Relaxed structures: MgCd2SeTe2

In MgCd2SeTe2, one Cd atom in 10 (next to 2 Se and 2 Te) was replaced by Ga or In. All runs used one cell of 30 atoms, in which the atoms and the lattice relaxed.

MgCd2SeTe2 (Imm2), relaxed in HSE06:
{"group": "Imm2", "cell": {"a": 4.519, "b": 4.526, "c": 18.98}, "sites": [["Cd", "2a", 0, 0, 0.3349], ["Cd", "2a", 0, 0, 0.657], ["Mg", "2a", 0, 0, 0.0094], ["Se", "2b", 0, 0.5, 0.5792], ["Te", "2b", 0, 0.5, 0.2456], ["Te", "2b", 0, 0.5, 0.9239]]}

Ga substituting for Cd (next to 2 Se and 2 Te) in MgCd2SeTe2 (Imm2), 1 in 10, relaxed in r2SCAN:
30
Lattice="-9.1209 4.4942 0 -4.5601 -8.9879 0 6.8405 2.2468 9.4289" pbc="T T T"
Te -11.402 -4.505 1.414
Te -6.839 -4.482 1.414
Te -2.276 -4.496 1.418
Te -6.841 0 1.433
Te -2.284 0.002 1.418
Cd -2.279 -6.756 3.117
Cd -6.843 -2.254 3.137
Cd -2.28 -2.247 3.116
Cd -6.838 2.254 3.137
Cd -2.281 2.262 3.117
Te -9.124 -2.354 4.836
Te -0.005 -2.278 4.795
Te -4.555 -2.216 4.795
Te 0 2.247 4.785
Te -4.557 2.355 4.836
Cd -4.504 -4.484 6.477
Cd 0.015 -4.539 6.475
Cd -4.575 0.045 6.475
Cd -0.057 -0.01 6.477
Ga -4.561 4.494 6.572
Se -2.244 -4.503 7.937
Se 2.28 -4.494 7.929
Se -2.317 0.009 7.937
Se 2.264 -0.002 7.872
Se -2.264 4.496 7.872
Mg -6.84 -2.254 9.24
Mg -2.28 -2.247 9.244
Mg 2.28 -2.24 9.24
Mg 2.273 2.231 9.245
Mg -2.273 2.263 9.245

Ga substituting for Cd (next to 2 Se and 2 Te) in MgCd2SeTe2 (Imm2), 1 in 10, relaxed in PBEsol:
30
Lattice="-9.0471 4.4681 0 -4.5236 -8.9363 0 6.7853 2.2341 9.3473" pbc="T T T"
Te -11.312 -4.482 1.418
Te -6.782 -4.455 1.418
Te -2.256 -4.472 1.429
Te -6.785 0 1.442
Te -2.267 0.004 1.429
Cd -2.266 -6.721 3.097
Cd -6.783 -2.242 3.117
Cd -2.262 -2.234 3.098
Cd -6.787 2.242 3.117
Cd -2.258 2.253 3.097
Te 0 2.234 4.749
Te -9.051 -2.337 4.787
Te -0.006 -2.265 4.757
Te -4.517 -2.203 4.757
Te -4.52 2.336 4.787
Cd -4.467 -4.457 6.415
Cd 0.015 -4.514 6.412
Cd -4.539 0.046 6.412
Cd -0.056 -0.011 6.415
Ga -4.524 4.468 6.495
Se 2.262 -4.468 7.847
Se 2.259 -0.003 7.779
Se -2.259 4.471 7.779
Se -2.224 -4.479 7.855
Se -2.299 0.011 7.855
Mg -6.79 -2.242 9.16
Mg -2.262 -2.234 9.162
Mg 2.266 -2.226 9.16
Mg 2.255 2.216 9.166
Mg -2.255 2.252 9.166

Ga substituting for Cd (next to 2 Se and 2 Te) in MgCd2SeTe2 (Imm2), 1 in 10, relaxed in HSE06:
30
Lattice="-9.1161 4.4985 0 -4.558 -8.997 0 6.837 2.2492 9.4548" pbc="T T T"
Te -11.397 -4.509 1.422
Te -6.835 -4.488 1.422
Te -2.275 -4.5 1.428
Te -6.837 0 1.437
Te -2.283 0.002 1.428
Cd -2.28 -6.763 3.126
Cd -6.835 -2.256 3.14
Cd -2.279 -2.249 3.125
Cd -6.839 2.256 3.14
Cd -2.278 2.264 3.126
Te -9.117 -2.351 4.845
Te -0.005 -2.28 4.808
Te -4.553 -2.219 4.808
Te 0 2.249 4.801
Te -4.557 2.351 4.845
Cd -4.506 -4.487 6.492
Cd 0.013 -4.54 6.492
Cd -4.571 0.042 6.492
Cd -0.052 -0.011 6.492
Ga -4.558 4.499 6.573
Se 2.273 -0.003 7.891
Se -2.273 4.502 7.891
Se -2.245 -4.507 7.958
Se 2.279 -4.499 7.951
Se -2.313 0.008 7.958
Mg -6.838 -2.255 9.271
Mg -2.279 -2.249 9.275
Mg 2.28 -2.243 9.271
Mg 2.274 2.235 9.274
Mg -2.274 2.264 9.274

In substituting for Cd (next to 2 Se and 2 Te) in MgCd2SeTe2 (Imm2), 1 in 10, relaxed in r2SCAN:
30
Lattice="-9.1726 4.5069 0 -4.5858 -9.0128 0 6.8792 2.253 9.4663" pbc="T T T"
Te -11.447 -4.501 1.436
Te -6.897 -4.511 1.436
Te -2.302 -4.49 1.388
Te -2.284 -0.017 1.388
Te -6.879 0 1.461
Cd -2.299 -6.74 3.106
Cd -6.854 -2.267 3.143
Cd -2.293 -2.253 3.112
Cd -2.287 2.233 3.106
Cd -6.905 2.267 3.143
Te -9.172 -2.268 4.79
Te -0.021 -2.259 4.805
Te -4.565 -2.248 4.805
Te -4.586 2.269 4.79
Te 0 2.253 4.779
Cd -4.464 -4.514 6.486
Cd 0.031 -4.518 6.495
Cd -4.617 0.011 6.495
Cd -0.122 0.008 6.486
In -4.586 4.507 6.666
Se -2.224 -4.512 7.969
Se 2.293 -4.507 7.96
Se -2.362 0.005 7.969
Se 2.113 0.005 7.984
Se -2.113 4.501 7.984
Mg -2.293 -2.253 9.283
Mg 2.253 -2.257 9.293
Mg -6.839 -2.25 9.293
Mg -2.266 2.247 9.304
Mg 2.266 2.259 9.304

In substituting for Cd (next to 2 Se and 2 Te) in MgCd2SeTe2 (Imm2), 1 in 10, relaxed in PBEsol:
30
Lattice="-9.0969 4.4819 0 -4.5488 -8.9646 0 6.8229 2.2414 9.3799" pbc="T T T"
Te -11.355 -4.48 1.439
Te -6.84 -4.485 1.439
Te -2.282 -4.469 1.401
Te -2.267 -0.013 1.401
Te -6.823 0 1.465
Cd -2.284 -6.71 3.086
Cd -6.794 -2.255 3.12
Cd -2.274 -2.241 3.092
Cd -2.265 2.228 3.086
Cd -6.851 2.255 3.12
Te -9.096 -2.253 4.742
Te 0 2.241 4.74
Te -4.55 2.252 4.742
Te -4.528 -2.236 4.762
Te -0.021 -2.246 4.762
Cd -4.428 -4.489 6.419
Cd 0.033 -4.493 6.427
Cd -4.581 0.01 6.427
Cd -0.121 0.006 6.419
In -4.548 4.482 6.587
Se -2.203 -4.488 7.881
Se 2.274 -4.482 7.874
Se -2.346 0.005 7.881
Se 2.106 0.005 7.893
Se -2.106 4.477 7.893
Mg -6.79 -2.238 9.209
Mg -2.274 -2.241 9.194
Mg 2.241 -2.245 9.209
Mg -2.249 2.234 9.219
Mg 2.25 2.249 9.219

In substituting for Cd (next to 2 Se and 2 Te) in MgCd2SeTe2 (Imm2), 1 in 10, relaxed in HSE06:
30
Lattice="-9.1663 4.5127 0 -4.5819 -9.023 0 6.8741 2.2552 9.4904" pbc="T T T"
Te -11.441 -4.506 1.443
Te -6.889 -4.515 1.443
Te -2.299 -4.497 1.402
Te -2.284 -0.014 1.402
Te -6.874 0.001 1.46
Cd -2.301 -6.751 3.116
Cd -6.846 -2.266 3.144
Cd -2.291 -2.256 3.122
Cd -2.282 2.24 3.116
Cd -6.902 2.267 3.144
Te -9.163 -2.264 4.799
Te -0.018 -2.261 4.817
Te -4.564 -2.25 4.817
Te -4.585 2.265 4.799
Te 0 2.256 4.798
Cd -4.471 -4.516 6.503
Cd 0.029 -4.519 6.511
Cd -4.611 0.007 6.511
Cd -0.112 0.005 6.503
In -4.583 4.512 6.654
Se -2.226 -4.515 7.989
Se 2.292 -4.512 7.98
Se -2.357 0.003 7.989
Se 2.133 0.004 8
Se -2.133 4.508 8
Mg -6.84 -2.251 9.322
Mg -2.291 -2.256 9.313
Mg 2.257 -2.26 9.322
Mg -2.269 2.249 9.33
Mg 2.268 2.263 9.33
